Computed properties of Au8Ag3In2 (Cmmm)

The starting structure is a calculated one from the Alexandria database (agm005627714).

PBEsol: plane-wave DFT (our DFT code), gave the structure
SevenNet-0: machine-learned potential, relaxed for itself
r2SCAN: meta-GGA DFT (our DFT code), relaxed for itself

Computing times, on virtual CPUs of a shared AMD EPYC server
Method | k-points | One run
PBEsol (our DFT code) | 5×5×8 | 1.7 min on 1 CPU
r2SCAN (our DFT code) | 5×5×8 | 47 s on 2 CPUs
OFR2 (VASP) | 5×5×8 | not given
TM (VASP) | 5×5×8 | not given
HSE06 (our DFT code) | 5×5×8 | 54 s on 16 CPUs
SevenNet-0 | n/a | under 1 s on 1 CPU
One run is the wall time to compute the 13-atom cell from scratch, at fixed geometry with those k-points, plus any analysis of its bands, orbitals and charges, which differs between methods.

PBEsol: This metal's shear constants change too much with the k-mesh or smearing to give. The density of states is a broadened average over interpolated bands, and can be 20% or more from the value at the Fermi level itself.

Property | Method and value
Formation energy (eV/atom) | PBEsol gives −0.036, SevenNet-0 gives −0.080, r2SCAN gives −0.078
Volume per atom (Å³) | PBEsol gives 19.48, SevenNet-0 gives 21.04, r2SCAN gives 20.03
Bulk modulus (GPa) | PBEsol gives 116, SevenNet-0 gives 83, r2SCAN gives 107
Density of states within 0.4 eV of E_F (states/eV per atom) | PBEsol gives 0.30, r2SCAN gives 0.31
Highest phonon at Γ (cm⁻¹) | PBEsol gives 169, SevenNet-0 gives 149, r2SCAN gives 163

It has no band gap in PBEsol. It has none in HSE06 either.

At 0 K, PBEsol finds no imaginary vibration at the zone centre.

The crystal is orthorhombic (Cmmm). Its primitive cell in POSCAR format:
Au8Ag3In2
1.0
3.8524 -8.395 0
3.8524 8.395 0
0 0 3.9158
Ag In Au
3 2 8
Direct
0 0 0
0.2787 0.2787 0.5
0.7213 0.7213 0.5
0.753 0.247 0
0.247 0.753 0
0.876 0.124 0.5
0.124 0.876 0.5
0.632 0.368 0.5
0.368 0.632 0.5
0.8705 0.6206 0
0.1295 0.3794 0
0.6206 0.8705 0
0.3794 0.1295 0